Relaxed structures: Sr2AlGeAs

In Sr2AlGeAs, a fraction x of the As atoms was replaced by Bi. Every composition used one cell of 10 atoms with 2 of these sites, and the atoms and the lattice relaxed.

Sr2AlGeAs (P21/m), relaxed in r2SCAN (VASP):
{"group": "P2_1/m", "cell": {"a": 7.671, "b": 4.283, "c": 9.506, "beta": 107.33}, "sites": [["Al", "2e", 0.5, 0.75, 0.7309], ["As", "2e", 0.1776, 0.25, 0.1766], ["Ge", "2e", 0.3148, 0.25, 0.6967], ["Sr", "2e", 0.1778, 0.75, 0.404], ["Sr", "2e", 0.2308, 0.75, 0.9605]]}

Sr2AlGeAs (P21/m), relaxed in PBEsol (VASP):
{"group": "P2_1/m", "cell": {"a": 7.59, "b": 4.267, "c": 9.225, "beta": 106.26}, "sites": [["Al", "2e", 0.4901, 0.25, 0.2773], ["As", "2e", 0.1668, 0.25, 0.1727], ["Ge", "2e", 0.3221, 0.25, 0.6928], ["Sr", "2e", 0.1748, 0.75, 0.4053], ["Sr", "2e", 0.2387, 0.75, 0.9598]]}

Sr2AlGeAs (P21/m), relaxed in WC (SIESTA):
{"group": "P2_1/m", "cell": {"a": 7.584, "b": 4.278, "c": 9.253, "beta": 106.37}, "sites": [["Al", "2e", 0.4935, 0.25, 0.2783], ["As", "2e", 0.1676, 0.25, 0.1725], ["Ge", "2e", 0.316, 0.25, 0.6925], ["Sr", "2e", 0.1727, 0.75, 0.4038], ["Sr", "2e", 0.2391, 0.75, 0.9607]]}

Sr4Al2Ge2BiAs (Pm), relaxed in WC (SIESTA):
{"group": "Pm", "cell": {"a": 7.688, "b": 4.287, "c": 9.567, "beta": 104.83}, "sites": [["Al", "1a", 0.4894, 0, 0.2844], ["Al", "1b", 0.4839, 0.5, 0.7069], ["As", "1a", 0.1739, 0, 0.1698], ["Bi", "1b", 0.8364, 0.5, 0.8359], ["Ge", "1a", 0.2945, 0, 0.673], ["Ge", "1b", 0.6771, 0.5, 0.308], ["Sr", "1a", 0.7748, 0, 0.0741], ["Sr", "1a", 0.8236, 0, 0.5782], ["Sr", "1b", 0.1791, 0.5, 0.3983], ["Sr", "1b", 0.2672, 0.5, 0.9713]]}

Sr2AlGeBi (P21/m), relaxed in PBEsol (VASP):
{"group": "P2_1/m", "cell": {"a": 8.75, "b": 4.393, "c": 8.908, "beta": 114.68}, "sites": [["Al", "2e", 0.3856, 0.75, 0.8943], ["Bi", "2e", 0.0267, 0.75, 0.7459], ["Ge", "2e", 0.4783, 0.25, 0.7861], ["Sr", "2e", 0.2143, 0.25, 0.0538], ["Sr", "2e", 0.2408, 0.75, 0.502]]}

Sr2AlGeBi (P21/m), relaxed in N12 (VASP):
{"group": "P2_1/m", "cell": {"a": 8.751, "b": 4.362, "c": 9.02, "beta": 114.86}, "sites": [["Al", "2e", 0.3847, 0.75, 0.898], ["Bi", "2e", 0.0245, 0.75, 0.745], ["Ge", "2e", 0.4712, 0.25, 0.7883], ["Sr", "2e", 0.2191, 0.25, 0.0543], ["Sr", "2e", 0.2441, 0.75, 0.5116]]}

Sr2AlGeBi (P21/m), relaxed in WC (SIESTA):
{"group": "P2_1/m", "cell": {"a": 8.667, "b": 4.435, "c": 8.711, "beta": 113.25}, "sites": [["Al", "2e", 0.3872, 0.75, 0.89], ["Bi", "2e", 0.0268, 0.75, 0.7391], ["Ge", "2e", 0.4879, 0.25, 0.7823], ["Sr", "2e", 0.2093, 0.25, 0.0456], ["Sr", "2e", 0.249, 0.75, 0.4922]]}
